Crystal record: Rh8CoNi (P2/m)

Rh8CoNi was modelled from Rh4Co (R-3m) by replacing 50% of the Co by Ni in an ordered pattern.

We optimised the atoms and lattice with plane-wave PBEsol in our DFT code, keeping the symmetry. For comparison we relaxed it with the hybrid HSE06 (our DFT code) and the machine-learned potential PET-OMat-S.

Computing times, on virtual CPUs of a shared AMD EPYC server
Method | k-points | One run
PBEsol (our DFT code) | 13×8×3 | 2.2 min on 1 CPU
r2SCAN (our DFT code) | 13×8×3 | 91 s on 2 CPUs
OFR2 (VASP) | 13×8×3 | not given
HSE06 (our DFT code) | 12×8×3 | 1.9 min on 16 CPUs
PET-OMat-S | n/a | under 1 s on 1 CPU
PBEsol+DMFT (w2dynamics) | 14×8×4 | not given
One run is the wall time to compute the 10-atom cell from scratch, at fixed geometry with those k-points, plus any analysis of its bands, orbitals and charges, which differs between methods. DMFT's k-points and times are for primitive cells, which can have fewer atoms, and one run covers its bands and all the iterations of its loop.

HSE06 tends to make a metal's bands too wide and its moments too large, so a GGA is often nearer to measurement. The density of states is a broadened average over interpolated bands, and can be 20% or more from the value at the Fermi level itself. Bulk Rh8CoNi was computed with parallel spins. At its relaxed geometry under PBEsol, the lower of two antiparallel starts ends within 15 meV per magnetic atom, so the true order is left open.

data_Rh8CoNi
_symmetry_space_group_name_H-M 'P2/m'
_symmetry_Int_Tables_number 10
_cell_length_a 4.596
_cell_length_b 2.649
_cell_length_c 10.788
_cell_angle_alpha 90
_cell_angle_beta 98.21
_cell_angle_gamma 90
loop_
_atom_site_label
_atom_site_fract_x
_atom_site_fract_y
_atom_site_fract_z
Ni1 0 0 0
Co1 0.5 0.5 0
Rh1 0.2014 0 0.6029
Rh2 0.299 0.5 0.3984
Rh3 0.1035 0.5 0.808
Rh4 0.3965 0 0.191

Property | PBEsol | HSE06 | PET-OMat-S
Formation energy (eV/atom) | 0.034 | n/a | 0.034
Spin moment per atom (μB) | 0.28 | 0.50 | n/a
Volume per atom (Å³) | 13.00 | n/a | 13.52
Bulk modulus (GPa) | 279 | n/a | 219
Density of states within 0.4 eV of E_F (states/eV per atom) | 1.37 | 0.75 | n/a

It has no band gap in PBEsol, and the states at the Fermi level are mainly Rh d. It has none in HSE06 either. Dynamical mean-field theory (PBEsol+DMFT in w2dynamics; U = 7.3 eV and J = 0.88 eV on Co d; U = 8.5 eV and J = 0.93 eV on Ni d; U = 4.5 eV and J = 0.67 eV on Rh d) describes the paramagnet at 600 K. Such results depend on U and J. The paramagnet is a metal whose quasiparticles are damped, so its mass enhancement is rough. It has a mass enhancement of 1.8 and unscreened d moments of up to 1.2 μB.

At 0 K, PBEsol finds no imaginary vibration at the zone centre, though r2SCAN in our DFT code finds it unstable, with imaginary vibration at the zone centre (down to 110i cm⁻¹). In PBEsol it is unstable against its elements.